Relaxed structures: UNI

In UNI, every U atom was replaced by Zr, Hf or Th. Each began in the structure of UNI, and the atoms and the lattice relaxed within its symmetry.

UNI (P4/nmm), spin-polarized, relaxed in rev-vdW-DF2 (VASP):
{"group": "P4/nmm", "origin": 2, "cell": {"a": 3.885, "c": 9.309}, "sites": [["I", "2c", 0.25, 0.25, 0.3311], ["N", "2a", 0.25, 0.75, 0], ["U", "2c", 0.25, 0.25, 0.8777]]}

ZrNI (P4/nmm), unstable to distortion according to a learned potential, relaxed in rev-vdW-DF2 (VASP):
{"group": "P4/nmm", "origin": 2, "cell": {"a": 3.792, "c": 9.169}, "sites": [["I", "2c", 0.25, 0.25, 0.3225], ["N", "2a", 0.25, 0.75, 0], ["Zr", "2c", 0.25, 0.25, 0.8936]]}

HfNI (P4/nmm), unstable to distortion according to a learned potential, relaxed in rev-vdW-DF2 (VASP):
{"group": "P4/nmm", "origin": 2, "cell": {"a": 3.762, "c": 9.166}, "sites": [["Hf", "2c", 0.25, 0.25, 0.8952], ["I", "2c", 0.25, 0.25, 0.3218], ["N", "2a", 0.25, 0.75, 0]]}

ThNI (P4/nmm), relaxed in rev-vdW-DF2 (VASP):
{"group": "P4/nmm", "origin": 2, "cell": {"a": 4.108, "c": 9.212}, "sites": [["I", "2c", 0.25, 0.25, 0.3368], ["N", "2a", 0.25, 0.75, 0], ["Th", "2c", 0.25, 0.25, 0.8762]]}

HfNI (P4/nmm), held on the lattice of UNI, relaxed in rev-vdW-DF2 (VASP):
{"group": "P4/nmm", "origin": 2, "cell": {"a": 3.885, "c": 9.308}, "sites": [["Hf", "2c", 0.25, 0.25, 0.903], ["I", "2c", 0.25, 0.25, 0.3136], ["N", "2a", 0.25, 0.75, 0]]}
